Hexagonal Mo2Ir3Ni3 from first principles

This crystal was modelled from Mo2Ru3Ni3 (P-6m2; itself made from WCo3 by substitution) by replacing Ru by Ir.

Method
Structure relaxed by r2SCAN in the program VASP. Also run on that structure: the hybrid HSE06 (VASP) and RPA@r2SCAN (VASP).

Computing times, on virtual CPUs of a shared Intel Xeon server
Method | k-points | One run
r2SCAN (VASP) | 8×8×9 | not given
r2SCAN (GPAW) | 8×8×9 | 2.6 min on 8 CPUs
r2SCAN-L (VASP) | 8×8×9 | not given
r2SCAN+rVV10 (VASP) | 8×8×9 | not given
HSE06 (VASP) | 6×6×8 | not given
RPA@r2SCAN (VASP) | n/a | not given
One run is the wall time to compute the 8-atom cell from scratch, at fixed geometry with those k-points, plus any analysis of its bands, orbitals and charges, which differs between methods. HSE06 (VASP) takes its exact exchange from every second k-point along each axis. The RPA's time for a cell covers about twenty starts of its program, on the primitive cell and several k-meshes, which count as one run.

The properties listed below are for a state with no moment on Ni. The RPA's numerical error is about 5 meV per atom in a crystal with a clear gap and 15 in one without, or at times three times that, so it doesn't resolve smaller differences. Its formation energies count from magnetic elements whose own energies can be 0.1 to 0.2 eV per atom off. HSE06 tends to make a metal's bands too wide and its moments too large, so a GGA is often nearer to measurement. The density of states is a broadened average over interpolated bands, and can be 20% or more from the value at the Fermi level itself.

Properties
Property | Method and value
Formation energy (eV/atom) | r2SCAN gives −0.198, RPA@r2SCAN gives −0.200
Volume per atom (Å³) | r2SCAN gives 13.25
Density of states at E_F (states/eV per atom) | r2SCAN gives 0.81, HSE06 gives 0.44

It has no band gap in r2SCAN, and the states at the Fermi level are mainly Ni d, Ir d and Mo d. It has none in HSE06 either. The hybrid HSE12s in the program VASP has no result, as it failed a test of convergence.

Stability
At 0 K, the machine-learned potential PET-OMat-S finds no imaginary vibration in a supercell of 64 atoms.

Structure
data_Mo2Ir3Ni3
_symmetry_space_group_name_H-M 'P-6m2'
_symmetry_Int_Tables_number 187
_cell_length_a 5.382
_cell_length_b 5.382
_cell_length_c 4.227
_cell_angle_alpha 90
_cell_angle_beta 90
_cell_angle_gamma 120
loop_
_atom_site_label
_atom_site_fract_x
_atom_site_fract_y
_atom_site_fract_z
Ni1 0.504 0.008 0.5
Mo1 0.6667 0.3333 0
Mo2 0 0 0.5
Ir1 0.1703 0.3406 0